Crystal record: Ga5AlP5As (Pm)

The starting structure is that of GaP (F-43m), with 1/6 of the Ga replaced by Al and 1/6 of the P replaced by As in one ordered arrangement.

How was it computed?
LDA: plane-wave DFT (VASP), gave the structure
PET-MAD-S 1.6+D3(BJ): machine-learned potential, relaxed for itself

Computing times, on virtual CPUs of a shared server
Method | k-points | One run
LDA (VASP) | 4×7×3 | 2.6 min on 2 CPUs
LAK (VASP) | 4×7×3 | 8.4 min on 2 CPUs
PET-MAD-S 1.6+D3(BJ) | n/a | under 1 s on 1 CPU
One run is the wall time to compute the 12-atom cell from scratch, at fixed geometry with those k-points, plus any analysis of its bands, orbitals and charges, which differs between methods.

The formation energy's elemental references include orthorhombic P.

Where are the atoms?
The crystal is monoclinic (Pm). Its primitive cell in extended XYZ format, in Å:
12
Lattice="-6.6596 0 0 0 3.8464 0 -0.0001 0 -9.4186" pbc="T T T"
Al -4.443 0 -6.211
P -3.318 1.923 -2.389
P -0.011 0 -2.35
P -5.569 1.923 -5.457
P -2.203 0 -5.498
P -1.108 1.923 -8.635
Ga -0.045 0 -0.018
Ga -3.281 1.923 -0.053
Ga -2.21 0 -3.159
Ga -1.111 1.923 -6.284
Ga -5.559 1.923 -3.112
As -4.439 0 -8.635

Al has 1 As at 2.42 and 3 P at 2.35 Å.

What does the calculation predict?
Property | Method and value
Formation energy (eV/atom) | LDA gives −0.424, PET-MAD-S 1.6+D3(BJ) gives −0.533
Bulk modulus (GPa) | PET-MAD-S 1.6+D3(BJ) gives 79

What is known of its stability?
At 0 K, PET-MAD-S 1.6+D3(BJ) finds no imaginary vibration in a supercell of 48 atoms.